Relaxed structures: Ba2TiSnO6

Biaxial strain was applied to Ba2TiSnO6 in the (001) plane. Positive strain is tensile. The atoms and the rest of the lattice relaxed, so that the only stress is the imposed one.

Ba2TiSnO6 (P4/mmm), +1.5% biaxial strain in the (001) plane, relaxed in PBE (VASP):
{"group": "P4/mmm", "cell": {"a": 4.181, "c": 8.118}, "sites": [["Ba", "2g", 0, 0, 0.2421], ["O", "2e", 0, 0.5, 0.5], ["O", "2f", 0, 0.5, 0], ["O", "2h", 0.5, 0.5, 0.2402], ["Sn", "1d", 0.5, 0.5, 0.5], ["Ti", "1c", 0.5, 0.5, 0]]}

Ba2TiSnO6 (P4/mmm), +3% biaxial strain in the (001) plane, relaxed in PBE (VASP):
{"group": "P4/mmm", "cell": {"a": 4.243, "c": 8.047}, "sites": [["Ba", "2g", 0, 0, 0.2421], ["O", "2e", 0, 0.5, 0.5], ["O", "2f", 0, 0.5, 0], ["O", "2h", 0.5, 0.5, 0.2403], ["Sn", "1d", 0.5, 0.5, 0.5], ["Ti", "1c", 0.5, 0.5, 0]]}

Ba2TiSnO6 (P4/mmm), +4.5% biaxial strain in the (001) plane, relaxed in PBE (VASP):
{"group": "P4/mmm", "cell": {"a": 4.305, "c": 7.983}, "sites": [["Ba", "2g", 0, 0, 0.2421], ["O", "2e", 0, 0.5, 0.5], ["O", "2f", 0, 0.5, 0], ["O", "2h", 0.5, 0.5, 0.2403], ["Sn", "1d", 0.5, 0.5, 0.5], ["Ti", "1c", 0.5, 0.5, 0]]}

Ba2TiSnO6 (P4/mmm), +4.5% biaxial strain in the (001) plane, other dimensions held, relaxed in PBE (VASP):
{"group": "P4/mmm", "cell": {"a": 4.305, "c": 8.197}, "sites": [["Ba", "2g", 0, 0, 0.2412], ["O", "2e", 0, 0.5, 0.5], ["O", "2f", 0, 0.5, 0], ["O", "2h", 0.5, 0.5, 0.2394], ["Sn", "1d", 0.5, 0.5, 0.5], ["Ti", "1c", 0.5, 0.5, 0]]}
